KMg4Sb3 (P4/mmm)

The starting structure is a calculated one from the Alexandria database (agm002285436).

Our DFT code relaxed the cell in r2SCAN, with our DFT code's soft PAW datasets, plane waves to 500 eV, Gaussian smearing of 0.1 eV. A copy was also relaxed with the hybrid HSE06 (our DFT code), PBEsol (our DFT code) and r2SCAN+SOC (our DFT code).

Computing times, on virtual CPUs of a shared AMD EPYC server
Method | k-points | One run
r2SCAN (our DFT code) | 8×8×3 | 51 s on 1 CPU
r2SCAN (VASP) | 8×8×3 | not given
PBEsol (our DFT code) | 8×8×3 | 27 s on 1 CPU
MS0 (VASP) | 8×8×3 | not given
r2SCAN+SOC (our DFT code) | 8×8×3 | 63 s on 2 CPUs
HSE06 (our DFT code) | 8×8×3 | 45 s on 6 CPUs
LC-ωPBE (our DFT code) | 4×4×2 | 97 s on 1 CPU
One run is the wall time to compute the 8-atom cell from scratch, at fixed geometry with those k-points, plus any analysis of its bands, orbitals and charges, which differs between methods. Semilocal runs correct the energies, forces and stresses of LC-ωPBE (our DFT code) for a coarse k-mesh, and a single run's time leaves them out.

data_KMg4Sb3
_symmetry_space_group_name_H-M 'P4/mmm'
_symmetry_Int_Tables_number 123
_cell_length_a 4.694
_cell_length_b 4.694
_cell_length_c 11.128
_cell_angle_alpha 90
_cell_angle_beta 90
_cell_angle_gamma 90
loop_
_atom_site_label
_atom_site_fract_x
_atom_site_fract_y
_atom_site_fract_z
Mg1 0 0.5 0.3354
K1 0 0 0
Sb1 0 0 0.5
Sb2 0.5 0.5 0.1957

Property | r2SCAN | HSE06 | PBEsol | r2SCAN+SOC
Band gap (eV) | 1.07 | 1.24 | 0.61 | 1.01
Formation energy (eV/atom) | −0.602 | −0.573 | −0.458 | −0.601
Volume per atom (Å³) | 30.65 | 30.70 | 29.78 | 30.64
Bulk modulus (GPa) | n/a | n/a | 23 | n/a
Harmonic-mean electron mass (m_e) | 0.396 | 0.379 | 0.386 | 0.395
Harmonic-mean hole mass (m_e) | 0.49 | 0.47 | 0.44 | 0.63
Shear modulus (GPa) | n/a | n/a | 8 | n/a
Highest TO phonon at Γ (cm⁻¹) | n/a | 279 | 273 | n/a

In r2SCAN the gap is indirect; the valence edge is mainly Sb p. LC-ωPBE typically makes a semiconductor's gap 4.5 eV too wide. The hybrid LC-ωPBE in our DFT code disagrees on the band gap, giving 5.11 eV.

At 0 K, PBEsol finds no imaginary vibration at the zone centre, though local-orbital LDA in the program SIESTA finds almost no stiffness against one strain.